Relaxed structures: CdO

One point defect at a time was put into CdO: O vacancy; Cd vacancy. The perfect cell has 24 atoms. Its lattice was held, and the atoms relaxed.

CdO (Pm-3n), relaxed in r2SCAN (VASP):
{"group": "Pm-3n", "cell": {"a": 6.245}, "sites": [["Cd", "6c", 0, 0.5, 0.25], ["O", "6d", 0, 0.25, 0.5]]}

CdO (Pm-3n), relaxed in PBEsol (VASP):
{"group": "Pm-3n", "cell": {"a": 6.221}, "sites": [["Cd", "6c", 0, 0.5, 0.25], ["O", "6d", 0, 0.25, 0.5]]}

CdO (Pm-3n), relaxed in revTPSS (VASP):
{"group": "Pm-3n", "cell": {"a": 6.277}, "sites": [["Cd", "6c", 0, 0.5, 0.25], ["O", "6d", 0, 0.25, 0.5]]}

CdO (Pm-3n), relaxed in LDA (SIESTA):
{"group": "Pm-3n", "cell": {"a": 6.114}, "sites": [["Cd", "6c", 0, 0.5, 0.25], ["O", "6d", 0, 0.25, 0.5]]}

A neutral O vacancy in CdO (Pm-3n), 24-atom cell, relaxed in r2SCAN (VASP):
{"group": "I-42m", "cell": {"a": 8.831, "c": 12.489}, "sites": [["Cd", "4c", 0, 0.5, 0], ["Cd", "4d", 0, 0.5, 0.25], ["Cd", "8i", 0.1166, 0.1166, 0.3902], ["Cd", "8i", 0.1265, 0.1265, 0.8725], ["O", "2a", 0, 0, 0], ["O", "4e", 0, 0, 0.2535], ["O", "16j", 0.1209, 0.3673, 0.3758]]}

A neutral O vacancy in CdO (Pm-3n), 24-atom cell, relaxed in PBEsol (VASP):
{"group": "I-42m", "cell": {"a": 8.797, "c": 12.441}, "sites": [["Cd", "4c", 0, 0.5, 0], ["Cd", "4d", 0, 0.5, 0.25], ["Cd", "8i", 0.1161, 0.1161, 0.3903], ["Cd", "8i", 0.1267, 0.1267, 0.8728], ["O", "2a", 0, 0, 0], ["O", "4e", 0, 0, 0.2529], ["O", "16j", 0.1207, 0.3669, 0.3758]]}

A neutral O vacancy in CdO (Pm-3n), 24-atom cell, relaxed in revTPSS (VASP):
{"group": "I-42m", "cell": {"a": 8.877, "c": 12.554}, "sites": [["Cd", "4c", 0, 0.5, 0], ["Cd", "4d", 0, 0.5, 0.25], ["Cd", "8i", 0.116, 0.116, 0.3913], ["Cd", "8i", 0.1265, 0.1265, 0.8725], ["O", "2a", 0, 0, 0], ["O", "4e", 0, 0, 0.2537], ["O", "16j", 0.1207, 0.3668, 0.3759]]}

A neutral Cd vacancy in CdO (Pm-3n), 24-atom cell, spin-polarized, relaxed in r2SCAN (VASP):
{"group": "I-42m", "cell": {"a": 8.831, "c": 12.489}, "sites": [["Cd", "2a", 0, 0, 0], ["Cd", "4e", 0, 0, 0.2579], ["Cd", "16j", 0.12, 0.3718, 0.1253], ["O", "4c", 0, 0.5, 0], ["O", "4d", 0, 0.5, 0.25], ["O", "8i", 0.1221, 0.1221, 0.1254], ["O", "8i", 0.1392, 0.1392, 0.6466]]}

A neutral Cd vacancy in CdO (Pm-3n), 24-atom cell, spin-polarized, relaxed in PBEsol (VASP):
{"group": "I-42m", "cell": {"a": 8.797, "c": 12.441}, "sites": [["Cd", "2a", 0, 0, 0], ["Cd", "4e", 0, 0, 0.259], ["Cd", "16j", 0.1206, 0.3719, 0.1255], ["O", "4c", 0, 0.5, 0], ["O", "4d", 0, 0.5, 0.25], ["O", "8i", 0.1216, 0.1216, 0.1261], ["O", "8i", 0.1392, 0.1392, 0.6454]]}

A neutral Cd vacancy in CdO (Pm-3n), 24-atom cell, spin-polarized, relaxed in revTPSS (VASP):
{"group": "I-42m", "cell": {"a": 8.877, "c": 12.554}, "sites": [["Cd", "2a", 0, 0, 0], ["Cd", "4e", 0, 0, 0.2574], ["Cd", "16j", 0.1205, 0.3721, 0.1254], ["O", "4c", 0, 0.5, 0], ["O", "4d", 0, 0.5, 0.25], ["O", "8i", 0.1221, 0.1221, 0.1255], ["O", "8i", 0.1387, 0.1387, 0.6454]]}

A neutral Cd vacancy in CdO (Pm-3n), 24-atom cell, spin-polarized, relaxed in LDA (SIESTA):
{"group": "I-42m", "cell": {"a": 8.647, "c": 12.229}, "sites": [["Cd", "2a", 0, 0, 0], ["Cd", "4e", 0, 0, 0.2617], ["Cd", "16j", 0.1207, 0.3714, 0.1254], ["O", "4c", 0, 0.5, 0], ["O", "4d", 0, 0.5, 0.25], ["O", "8i", 0.1206, 0.1206, 0.128], ["O", "8i", 0.1374, 0.1374, 0.6389]]}
